Relaxed structures: Ge

Films of Ge with (11-20) faces were cut to different thicknesses. Hydrogen caps every broken bond. The in-plane lattice was held at the bulk's, and all atoms relaxed.

The (11-20) surface of Ge (P63/mmc), 4.0 Å film, hydrogen-capped, relaxed in PBEsol (GPAW):
16
Lattice="6.6 0 0 0 6.94 0 0 0 17.5476" pbc="T T F"
H 3.382 1.872 6.528
H 6.518 1.872 6.528
H 0.082 5.068 6.528
H 3.218 5.068 6.528
Ge 0.429 1.137 7.809
Ge 2.871 1.137 7.809
Ge 3.729 5.803 7.809
Ge 6.171 5.803 7.809
Ge 3.729 2.333 9.738
Ge 6.171 2.333 9.738
Ge 0.429 4.607 9.738
Ge 2.871 4.607 9.738
H 0.082 1.598 11.019
H 3.218 1.598 11.019
H 3.382 5.342 11.019
H 6.518 5.342 11.019

The (11-20) surface of Ge (P63/mmc), 6.0 Å film, hydrogen-capped, relaxed in PBEsol (GPAW):
20
Lattice="6.6 0 0 0 6.94 0 0 0 19.5513" pbc="T T F"
H 3.384 1.877 6.531
H 6.516 1.877 6.531
H 0.084 5.063 6.531
H 3.216 5.063 6.531
Ge 0.427 1.142 7.815
Ge 2.873 1.142 7.815
Ge 3.727 5.798 7.815
Ge 6.173 5.798 7.815
Ge 3.718 2.32 9.776
Ge 6.182 2.32 9.776
Ge 0.418 4.62 9.776
Ge 2.882 4.62 9.776
Ge 0.427 1.142 11.736
Ge 2.873 1.142 11.736
Ge 3.727 5.798 11.736
Ge 6.173 5.798 11.736
H 3.384 1.877 13.02
H 6.516 1.877 13.02
H 0.084 5.063 13.02
H 3.216 5.063 13.02

The (11-20) surface of Ge (P63/mmc), 8.0 Å film, hydrogen-capped, relaxed in PBEsol (GPAW):
24
Lattice="6.6 0 0 0 6.94 0 0 0 21.5551" pbc="T T F"
H 3.384 1.882 6.535
H 6.516 1.882 6.535
H 0.084 5.058 6.535
H 3.216 5.058 6.535
Ge 0.427 1.141 7.815
Ge 2.873 1.141 7.815
Ge 3.727 5.799 7.815
Ge 6.173 5.799 7.815
Ge 3.716 2.315 9.783
Ge 6.184 2.315 9.783
Ge 0.416 4.625 9.783
Ge 2.884 4.625 9.783
Ge 0.416 1.155 11.772
Ge 2.884 1.155 11.772
Ge 3.716 5.785 11.772
Ge 6.184 5.785 11.772
Ge 3.727 2.329 13.74
Ge 6.173 2.329 13.74
Ge 0.427 4.611 13.74
Ge 2.873 4.611 13.74
H 0.084 1.588 15.02
H 3.216 1.588 15.02
H 3.384 5.352 15.02
H 6.516 5.352 15.02

The (11-20) surface of Ge (P63/mmc), 10.0 Å film, hydrogen-capped, relaxed in PBEsol (GPAW):
28
Lattice="6.6 0 0 0 6.94 0 0 0 23.5588" pbc="T T F"
H 3.385 1.881 6.537
H 6.515 1.881 6.537
H 0.085 5.059 6.537
H 3.215 5.059 6.537
Ge 0.427 1.141 7.817
Ge 2.873 1.141 7.817
Ge 3.727 5.799 7.817
Ge 6.173 5.799 7.817
Ge 3.716 2.317 9.785
Ge 6.184 2.317 9.785
Ge 0.416 4.623 9.785
Ge 2.884 4.623 9.785
Ge 0.414 1.158 11.779
Ge 2.886 1.158 11.779
Ge 3.714 5.782 11.779
Ge 6.186 5.782 11.779
Ge 3.716 2.317 13.774
Ge 6.184 2.317 13.774
Ge 0.416 4.623 13.774
Ge 2.884 4.623 13.774
Ge 0.427 1.141 15.741
Ge 2.873 1.141 15.741
Ge 3.727 5.799 15.741
Ge 6.173 5.799 15.741
H 3.385 1.881 17.022
H 6.515 1.881 17.022
H 0.085 5.059 17.022
H 3.215 5.059 17.022
